Computed properties of PtCdAg3 (Cm)

PtCdAg3 was built from PtAg4 (I4/m) by replacing 25% of the Ag by Cd in an ordered pattern.

r2SCAN: meta-GGA DFT (our DFT code), gave the structure
PBEsol: plane-wave DFT (our DFT code), relaxed for itself
RPA@r2SCAN: random-phase approximation (VASP), at the r2SCAN geometry
PET-OMat-S: machine-learned potential, relaxed for itself

Computing times, on virtual CPUs of a shared AMD EPYC server
Method | k-points | One run
r2SCAN (our DFT code) | 11×11×11 | 3.5 min on 1 CPU
r2SCAN (VASP) | 11×11×11 | not given
PBEsol (our DFT code) | 11×11×11 | 2.4 min on 1 CPU
HSE06 (our DFT code) | 9×9×9 | 77 s on 8 CPUs
RPA@r2SCAN (VASP) | n/a | not given
PET-OMat-S | n/a | under 1 s on 1 CPU
One run is the wall time to compute the 5-atom cell from scratch, at fixed geometry with those k-points, plus any analysis of its bands, orbitals and charges, which differs between methods. The RPA's time for a cell covers about twenty starts of its program, on the primitive cell and several k-meshes, which count as one run.

The RPA's numerical error is about 5 meV per atom in a crystal with a clear gap and 15 in one without, or at times three times that, so it doesn't resolve smaller differences. The density of states is a broadened average over interpolated bands, and can be 20% or more from the value at the Fermi level itself.

Monoclinic, Cm (No. 8), with a = 9.001 Å, b = 4.150 Å, c = 6.379 Å, β = 133.7°
Cd 2a (0.396, 0, 0.190)
Ag 2a (0.598, 0, 0.800), 2a (0.203, 0, 0.600), 2a (0.802, 0, 0.405)
Pt 2a (0.002, 0, 0.005)

At 0 K, PET-OMat-S finds no imaginary vibration in a supercell of 40 atoms. Its r2SCAN energy of mixing from PtAg4 and PtCd4 in the I4/m structure is −48 meV/atom. In RPA@r2SCAN (VASP), at the r2SCAN geometry, this crystal's energy of mixing from PtAg4 and PtCd4 in the I4/m structure is −58.2 meV/atom.

Property | Method and value
Formation energy (eV/atom) | r2SCAN gives −0.109, PBEsol gives −0.083, RPA@r2SCAN gives −0.112, PET-OMat-S gives −0.087
Volume per atom (Å³) | r2SCAN gives 17.22, PBEsol gives 16.68, PET-OMat-S gives 17.78
Bulk modulus (GPa) | PET-OMat-S gives 104
Density of states within 0.4 eV of E_F (states/eV per atom) | r2SCAN gives 0.28, PBEsol gives 0.30

It has no band gap in r2SCAN. It has none in HSE06 either.